Relaxed structures: LaYS2

Films of LaYS2 with (11-20) faces were cut to different thicknesses. Each has the bulk's composition, and bare surfaces. Indices refer to the conventional cell of the ordered crystal (R-3m). The in-plane lattice was held at the bulk's, and all atoms relaxed.

The (11-20) surface of LaYS2 (R-3m), 3.9 Å film, relaxed in r2SCAN:
8
Lattice="7.0989 0.0069 0 -2.257 6.545 0 0 0 14.9738" pbc="T T F"
S 1.345 1.57 6.381
S 3.497 4.982 6.381
La -1.128 3.273 6.699
Y 3.549 0.003 6.954
Y 2.421 3.276 8.02
La 0 0 8.275
S 4.626 1.709 8.593
S 0.216 4.843 8.593

The (11-20) surface of LaYS2 (R-3m), 3.9 Å film, relaxed in PBEsol:
8
Lattice="6.9913 0 0 -2.2291 6.4641 0 0 0 14.9738" pbc="T T F"
S 1.289 1.535 6.389
S 3.473 4.929 6.389
La -1.115 3.232 6.668
Y 3.496 0 6.968
Y 2.381 3.232 8.006
La 0 0 8.306
S 4.587 1.697 8.585
S 0.175 4.767 8.585

The (11-20) surface of LaYS2 (R-3m), 5.9 Å film, relaxed in r2SCAN:
12
Lattice="7.0989 0.0069 0 -2.257 6.545 0 0 0 16.9477" pbc="T T F"
S 1.356 1.643 6.443
S 3.486 4.909 6.443
La -1.128 3.273 6.601
Y 3.549 0.003 6.747
La 0 0 8.474
S 4.661 1.651 8.474
Y 2.421 3.276 8.474
S 0.181 4.9 8.474
Y 3.549 0.003 10.201
La -1.128 3.273 10.347
S 1.356 1.643 10.504
S 3.486 4.909 10.504

The (11-20) surface of LaYS2 (R-3m), 5.9 Å film, relaxed in PBEsol:
12
Lattice="6.9913 0 0 -2.2291 6.4641 0 0 0 16.9477" pbc="T T F"
S 1.323 1.626 6.455
S 3.439 4.838 6.455
La -1.115 3.232 6.607
Y 3.496 0 6.768
La 0 0 8.474
S 4.601 1.635 8.474
Y 2.381 3.232 8.474
S 0.161 4.829 8.474
Y 3.496 0 10.179
La -1.115 3.232 10.341
S 1.323 1.626 10.492
S 3.439 4.838 10.492

The (11-20) surface of LaYS2 (R-3m), 7.9 Å film, relaxed in r2SCAN:
16
Lattice="7.0989 0.0069 0 -2.257 6.545 0 0 0 18.9215" pbc="T T F"
S 1.353 1.647 6.411
S 3.489 4.905 6.411
La -1.128 3.273 6.556
Y 3.549 0.003 6.741
La 0 0 8.431
Y 2.421 3.276 8.419
S 4.645 1.632 8.492
S 0.197 4.92 8.492
S 1.326 1.647 10.43
S 3.516 4.905 10.43
Y 3.549 0.003 10.502
La -1.128 3.273 10.491
Y 2.421 3.276 12.181
La 0 0 12.366
S 4.617 1.633 12.511
S 0.225 4.919 12.511

The (11-20) surface of LaYS2 (R-3m), 7.9 Å film, relaxed in PBEsol:
16
Lattice="6.9913 0 0 -2.2291 6.4641 0 0 0 18.9215" pbc="T T F"
S 1.326 1.63 6.432
S 3.437 4.834 6.432
La -1.115 3.232 6.617
Y 3.496 0 6.788
La 0 0 8.433
Y 2.381 3.232 8.439
S 4.586 1.613 8.506
S 0.177 4.851 8.506
S 1.291 1.619 10.415
S 3.471 4.845 10.415
Y 3.496 0 10.482
La -1.115 3.232 10.489
Y 2.381 3.232 12.133
La 0 0 12.305
S 4.551 1.602 12.49
S 0.211 4.862 12.49
